Tetragonal Au8Li from first principles

Au8Li was derived from Pt8Cu (I4/mmm) by replacing Cu by Li, then replacing Pt by Au.

Our DFT code relaxed the cell in r2SCAN, with our DFT code's soft PAW datasets, plane waves to 500 eV, Gaussian smearing of 0.1 eV. A copy was also relaxed with PBEsol (our DFT code), the machine-learned potential MACE-MPA-0 and LDA (VASP).

Computing times, on virtual CPUs of a shared AMD EPYC server
Method | k-points | One run
r2SCAN (our DFT code) | 9×9×9 | 72 s on 1 CPU
PBEsol (our DFT code) | 9×9×9 | 44 s on 1 CPU
LDA (VASP) | 9×9×9 | not given
rMGGAC (VASP) | 9×9×9 | not given
r2SCAN+rVV10 (our DFT code) | 9×9×9 | 48 s on 1 CPU
HSE06 (our DFT code) | 9×9×9 | 57 s on 16 CPUs
HISS (our DFT code) | 9×9×9 | 64 s on 16 CPUs
MACE-MPA-0 | n/a | under 1 s on 1 CPU
One run is the wall time to compute the 9-atom cell from scratch, at fixed geometry with those k-points, plus any analysis of its bands, orbitals and charges, which differs between methods.

r2SCAN: This metal's shear constants change too much with the k-mesh or smearing to give. The density of states is a broadened average over interpolated bands, and can be 20% or more from the value at the Fermi level itself.

data_Au8Li
_symmetry_space_group_name_H-M 'I4/mmm'
_symmetry_Int_Tables_number 139
_cell_length_a 8.713
_cell_length_b 8.713
_cell_length_c 4.038
_cell_angle_alpha 90
_cell_angle_beta 90
_cell_angle_gamma 90
loop_
_atom_site_label
_atom_site_fract_x
_atom_site_fract_y
_atom_site_fract_z
Li1 0 0 0
Au1 0.3382 0.3382 0
Au2 0 0.3293 0

At 0 K, PBEsol finds no imaginary vibration at the zone centre.

Property | r2SCAN | PBEsol | MACE-MPA-0 | LDA
Formation energy (eV/atom) | −0.163 | −0.157 | −0.155 | −0.168
Volume per atom (Å³) | 17.03 | 16.53 | 17.62 | 16.16
Bulk modulus (GPa) | 136 | 155 | 119 | n/a
Density of states at E_F (states/eV per atom) | 0.27 | 0.27 | n/a | 0.27
Shear modulus (GPa) | n/a | 27 | 22 | n/a
Debye temperature from elasticity (K) | n/a | 165 | 151 | n/a
Highest phonon at Γ (cm⁻¹) | n/a | 313 | 281 | n/a

It has no band gap in r2SCAN. It has none in HSE06 or HISS either.